Relaxed structures: BaCuBSe3

In BaCuBSe3 at 6 GPa, every Cu atom was replaced by Li, Ag or Au. Each began in the structure of BaCuBSe3, and the atoms and the lattice relaxed at 6 GPa within its symmetry.

BaCuBSe3 (C2/m), at 6 GPa, relaxed in SG4 (VASP):
{"group": "C2/m", "cell": {"a": 11.01, "b": 6.708, "c": 7.707, "beta": 121.15}, "sites": [["B", "4i", 0.0546, 0.5, 0.7344], ["Ba", "4i", 0.2217, 0, 0.7438], ["Cu", "4g", 0, 0.1915, 0], ["Se", "4i", 0.2448, 0, 0.1717], ["Se", "8j", 0.0519, 0.2534, 0.3233]]}

BaCuBSe3 (C2/m), at 6 GPa, relaxed in r2SCAN+D3(BJ)-ATM (our DFT code):
{"group": "C2/m", "cell": {"a": 11.248, "b": 6.745, "c": 7.808, "beta": 120.66}, "sites": [["B", "4i", 0.0541, 0.5, 0.7375], ["Ba", "4i", 0.2174, 0, 0.734], ["Cu", "4g", 0, 0.1911, 0], ["Se", "4i", 0.2492, 0.5, 0.8327], ["Se", "8j", 0.0502, 0.2546, 0.3168]]}

BaLiBSe3 (C2/m), at 6 GPa, relaxed in HSE06 (our DFT code):
{"group": "C2/m", "cell": {"a": 11.037, "b": 6.826, "c": 7.997, "beta": 120.19}, "sites": [["B", "4i", 0.0585, 0.5, 0.7369], ["Ba", "4i", 0.2102, 0, 0.7176], ["Li", "4g", 0, 0.1856, 0], ["Se", "4i", 0.2407, 0, 0.1446], ["Se", "8j", 0.0485, 0.2603, 0.3167]]}

BaLiBSe3 (C2/m), at 6 GPa, relaxed in PBEsol (our DFT code):
{"group": "C2/m", "cell": {"a": 10.928, "b": 6.736, "c": 7.901, "beta": 120.58}, "sites": [["B", "4i", 0.0563, 0.5, 0.7331], ["Ba", "4i", 0.2122, 0, 0.7235], ["Li", "4g", 0, 0.1869, 0], ["Se", "4i", 0.2396, 0, 0.1481], ["Se", "8j", 0.0518, 0.2569, 0.3222]]}

BaLiBSe3 (C2/m), at 6 GPa, relaxed in r2SCAN (our DFT code):
{"group": "C2/m", "cell": {"a": 11.088, "b": 6.854, "c": 8.004, "beta": 120.63}, "sites": [["B", "4i", 0.0585, 0.5, 0.7371], ["Ba", "4i", 0.2111, 0, 0.7188], ["Li", "4g", 0, 0.184, 0], ["Se", "4i", 0.2404, 0, 0.1465], ["Se", "8j", 0.0483, 0.2608, 0.3167]]}

BaLiBSe3 (C2/m), at 6 GPa, relaxed in SG4 (VASP):
{"group": "C2/m", "cell": {"a": 10.92, "b": 6.722, "c": 7.884, "beta": 120.86}, "sites": [["B", "4i", 0.056, 0.5, 0.7317], ["Ba", "4i", 0.2134, 0, 0.7269], ["Li", "4g", 0, 0.1869, 0], ["Se", "4i", 0.2395, 0, 0.1512], ["Se", "8j", 0.0525, 0.2565, 0.3237]]}

BaLiBSe3 (C2/m), at 6 GPa, relaxed in r2SCAN+D3(BJ)-ATM (our DFT code):
{"group": "C2/m", "cell": {"a": 11.055, "b": 6.83, "c": 7.968, "beta": 120.94}, "sites": [["B", "4i", 0.0583, 0.5, 0.7358], ["Ba", "4i", 0.2118, 0, 0.7204], ["Li", "4g", 0, 0.1835, 0], ["Se", "4i", 0.2398, 0, 0.1477], ["Se", "8j", 0.0489, 0.2604, 0.3176]]}

BaAgBSe3 (C2/m), at 6 GPa, relaxed in HSE06 (our DFT code):
{"group": "C2/m", "cell": {"a": 11.302, "b": 6.709, "c": 8.051, "beta": 116.69}, "sites": [["Ag", "4g", 0, 0.2152, 0], ["B", "4i", 0.038, 0.5, 0.7255], ["Ba", "4i", 0.203, 0, 0.7299], ["Se", "4i", 0.228, 0.5, 0.8333], ["Se", "8j", 0.0645, 0.254, 0.3342]]}

BaAgBSe3 (C2/m), at 6 GPa, relaxed in PBEsol (our DFT code):
{"group": "C2/m", "cell": {"a": 11.127, "b": 6.647, "c": 7.908, "beta": 117.48}, "sites": [["Ag", "4g", 0, 0.2134, 0], ["B", "4i", 0.0387, 0.5, 0.725], ["Ba", "4i", 0.2071, 0, 0.738], ["Se", "4i", 0.2334, 0.5, 0.8276], ["Se", "8j", 0.066, 0.2517, 0.339]]}

BaAgBSe3 (C2/m), at 6 GPa, relaxed in r2SCAN (our DFT code):
{"group": "C2/m", "cell": {"a": 11.344, "b": 6.727, "c": 8.069, "beta": 117.57}, "sites": [["Ag", "4g", 0, 0.2118, 0], ["B", "4i", 0.0395, 0.5, 0.7263], ["Ba", "4i", 0.2059, 0, 0.7319], ["Se", "4i", 0.2305, 0.5, 0.8329], ["Se", "8j", 0.0632, 0.254, 0.3342]]}

BaAgBSe3 (C2/m), at 6 GPa, relaxed in SG4 (VASP):
{"group": "C2/m", "cell": {"a": 11.063, "b": 6.624, "c": 7.88, "beta": 116.98}, "sites": [["Ag", "4g", 0, 0.2158, 0], ["B", "4i", 0.0381, 0.5, 0.7256], ["Ba", "4i", 0.2065, 0, 0.7388], ["Se", "4i", 0.2335, 0.5, 0.8273], ["Se", "8j", 0.067, 0.251, 0.3402]]}

BaAgBSe3 (C2/m), at 6 GPa, relaxed in r2SCAN+D3(BJ)-ATM (our DFT code):
{"group": "C2/m", "cell": {"a": 11.29, "b": 6.701, "c": 8.044, "beta": 117.74}, "sites": [["Ag", "4g", 0, 0.2125, 0], ["B", "4i", 0.0398, 0.5, 0.7259], ["Ba", "4i", 0.2064, 0, 0.7324], ["Se", "4i", 0.2319, 0.5, 0.8337], ["Se", "8j", 0.0635, 0.2536, 0.3353]]}

BaAuBSe3 (C2/m), at 6 GPa, relaxed in HSE06 (our DFT code):
{"group": "C2/m", "cell": {"a": 11.46, "b": 6.691, "c": 7.891, "beta": 115.95}, "sites": [["Au", "4g", 0, 0.2221, 0], ["B", "4i", 0.0296, 0.5, 0.7186], ["Ba", "4i", 0.2015, 0, 0.7423], ["Se", "4i", 0.2139, 0.5, 0.8101], ["Se", "8j", 0.0712, 0.252, 0.3361]]}

BaAuBSe3 (C2/m), at 6 GPa, relaxed in PBEsol (our DFT code):
{"group": "C2/m", "cell": {"a": 11.239, "b": 6.625, "c": 7.766, "beta": 116.38}, "sites": [["Au", "4g", 0, 0.2202, 0], ["B", "4i", 0.0302, 0.5, 0.7179], ["Ba", "4i", 0.2045, 0, 0.7486], ["Se", "4i", 0.2191, 0.5, 0.8061], ["Se", "8j", 0.0733, 0.2498, 0.342]]}

BaAuBSe3 (C2/m), at 6 GPa, relaxed in r2SCAN (our DFT code):
{"group": "C2/m", "cell": {"a": 11.5, "b": 6.707, "c": 7.916, "beta": 116.58}, "sites": [["Au", "4g", 0, 0.2204, 0], ["B", "4i", 0.0308, 0.5, 0.7186], ["Ba", "4i", 0.2041, 0, 0.7439], ["Se", "4i", 0.2153, 0.5, 0.8097], ["Se", "8j", 0.0702, 0.2517, 0.3363]]}

BaAuBSe3 (C2/m), at 6 GPa, relaxed in SG4 (VASP):
{"group": "C2/m", "cell": {"a": 11.167, "b": 6.605, "c": 7.719, "beta": 115.71}, "sites": [["Au", "4g", 0, 0.2218, 0], ["B", "4i", 0.029, 0.5, 0.7181], ["Ba", "4i", 0.2032, 0, 0.7497], ["Se", "4i", 0.2185, 0.5, 0.8046], ["Se", "8j", 0.0751, 0.2494, 0.3434]]}

BaAuBSe3 (C2/m), at 6 GPa, relaxed in r2SCAN+D3(BJ)-ATM (our DFT code):
{"group": "C2/m", "cell": {"a": 11.435, "b": 6.683, "c": 7.881, "beta": 116.64}, "sites": [["Au", "4g", 0, 0.2208, 0], ["B", "4i", 0.0306, 0.5, 0.7176], ["Ba", "4i", 0.2043, 0, 0.7447], ["Se", "4i", 0.2161, 0.5, 0.8092], ["Se", "8j", 0.0709, 0.2513, 0.3378]]}
